Triclinic W2O2I5Br3 from first principles

W2O2I5Br3 was derived from WOBr4 (I4) by replacing 62.5% of the Br by I in an ordered pattern.

r2SCAN+rVV10: meta-GGA DFT (our DFT code), gave the structure
HSE06: hybrid DFT (VASP), at the r2SCAN+rVV10 geometry
rVV10: plane-wave DFT (our DFT code), relaxed for itself

Computing times, on virtual CPUs of a shared AMD EPYC server
Method | k-points | One run
r2SCAN+rVV10 (our DFT code) | 4×4×4 | 90 s on 2 CPUs
rVV10 (our DFT code) | 4×4×4 | 2.2 min on 1 CPU
r2SCAN (our DFT code) | 4×4×4 | 97 s on 1 CPU
MVS (VASP) | 4×4×4 | not given
HSE06 (VASP) | 2×2×2 | not given
HISS+SOC (our DFT code) | 2×2×2 | 3.2 min on 4 CPUs
One run is the wall time to compute the 12-atom cell from scratch, at fixed geometry with those k-points, plus any analysis of its bands, orbitals and charges, which differs between methods.

Spin-orbit coupling is left out of the properties listed below, though the crystal holds I and W. The formation energy's elemental references include the Br2 molecule and the I2 molecule.

Triclinic, P1 (No. 1), with a = 7.059 Å, b = 7.109 Å, c = 7.551 Å, α = 74.8°, β = 74.9°, γ = 84.8°
O (0.999, 0.004, 0.274), (0.998, 0.004, 0.774)
I (0.800, 0.346, 0.988), (0.342, 0.187, 0.396), (0.196, 0.658, 0.062), (0.194, 0.658, 0.562), (0.659, 0.814, 0.654)
Br (0.816, 0.321, 0.490), (0.314, 0.174, 0.905), (0.686, 0.826, 0.145)
W (0.998, 0.003, 0.022), (0.998, 0.004, 0.522)

Method | Band gap (eV) | Formation energy (eV/atom) | Volume per atom (Å³) | Bulk modulus (GPa)
r2SCAN+rVV10 | 0.30 | −1.021 | 29.41 | n/a
HSE06 | 0.65 | n/a | n/a | n/a
rVV10 | 0.17 | −1.065 | 29.76 | 30

In r2SCAN+rVV10 the valence edge is mainly I p; the conduction edge is mainly W d. Local-orbital vdW-DF2 in the program SIESTA disagrees on the volume per atom, giving 33.27 Å³.

At 0 K, r2SCAN+rVV10 finds a vibration that is very soft or unstable, though rVV10 finds no imaginary vibration at the zone centre. Its r2SCAN+rVV10 energy of mixing from WOBr4 and WOI4 in the I4 structure is +5 meV/atom.